Relaxed structures: Ge2Sb2Te5

Shear strain was applied to Ge2Sb2Te5 between [0001] and [1-100]. The strain is the decrease of the right angle between them, in hundredths of a radian. Indices refer to the conventional cell of the ordered crystal (P-3m1). Only the atoms relaxed in the strained cells.

Ge2Sb2Te5 (P-3m1), +1.2% shear strain between [0001] and [1-100], relaxed in rev-vdW-DF2 (VASP):
{"group": "C2/m", "cell": {"a": 7.406, "b": 4.276, "c": 17.138, "beta": 90.69}, "sites": [["Ge", "4i", 0.1653, 0.5, 0.8996], ["Sb", "4i", 0.0045, 0, 0.3166], ["Te", "2a", 0, 0, 0], ["Te", "4i", 0.1605, 0.5, 0.5825], ["Te", "4i", 0.1691, 0.5, 0.1985]]}

Ge2Sb2Te5 (P-3m1), +2.4% shear strain between [0001] and [1-100], relaxed in rev-vdW-DF2 (VASP):
{"group": "C2/m", "cell": {"a": 7.407, "b": 4.276, "c": 17.139, "beta": 91.38}, "sites": [["Ge", "4i", 0.1637, 0.5, 0.8997], ["Sb", "4i", 0.0089, 0, 0.3162], ["Te", "2a", 0, 0, 0], ["Te", "4i", 0.1545, 0.5, 0.5829], ["Te", "4i", 0.1715, 0.5, 0.1983]]}

Ge2Sb2Te5 (P-3m1), +3.6% shear strain between [0001] and [1-100], relaxed in rev-vdW-DF2 (VASP):
{"group": "C2/m", "cell": {"a": 7.407, "b": 4.276, "c": 17.14, "beta": 92.06}, "sites": [["Ge", "4i", 0.1622, 0.5, 0.8999], ["Sb", "4i", 0.0134, 0, 0.3156], ["Te", "2a", 0, 0, 0], ["Te", "4i", 0.1484, 0.5, 0.5837], ["Te", "4i", 0.174, 0.5, 0.1978]]}
